Crystal record: TiPdSi2 (P4/mmm)

This crystal was derived from TiNiSi2 (Pmc21; itself made from TiSi by substitution) by replacing Ni by Ir, then replacing Ir by Pd.

GPAW relaxed the cell in PBE, with GPAW's PBE PAW data sets, plane waves to 650 eV, Gaussian smearing of 0.1 eV. That geometry also served for r2SCAN (Quantum ESPRESSO). A copy was also relaxed with LDA (VASP).

Computing times, on virtual CPUs of a shared server
Method | k-points | One run
PBE (GPAW) | 10×10×11 | 72 s on 2 CPUs
LDA (VASP) | 10×10×11 | not given
r2SCAN (Quantum ESPRESSO) | 10×10×11 | not given
One run is the wall time to compute the 4-atom cell from scratch, at fixed geometry with those k-points, plus any analysis of its bands, orbitals and charges, which differs between methods.

The density of states is a broadened average over interpolated bands, and can be 20% or more from the value at the Fermi level itself. The Fermi velocity is from interpolated bands, which at times puts it 10 to 20% too low.

The crystal is tetragonal (P4/mmm). Its primitive cell in POSCAR format:
TiPdSi2
1.0
4.02 0 0
0 4.02 0
0 0 3.55
Si Ti Pd
2 1 1
Direct
0 0.5 0
0.5 0 0
0 0 0.5
0.5 0.5 0.5

Method | Formation energy (eV/atom) | Volume per atom (Å³) | Density of states at E_F (states/eV per atom) | Mean Fermi velocity (10⁵ m/s)
PBE | −0.499 | 14.34 | 0.50 | 4.3
r2SCAN | n/a | n/a | 0.46 | 4.7
LDA | −0.609 | 13.58 | 0.45 | 4.4

It has no band gap in PBE. The machine-learned potential SevenNet-l3i5 has no result, as it relaxes the parent to another structure.

At 0 K, local-orbital PBEsol in the program CP2K finds no imaginary vibration at the zone centre.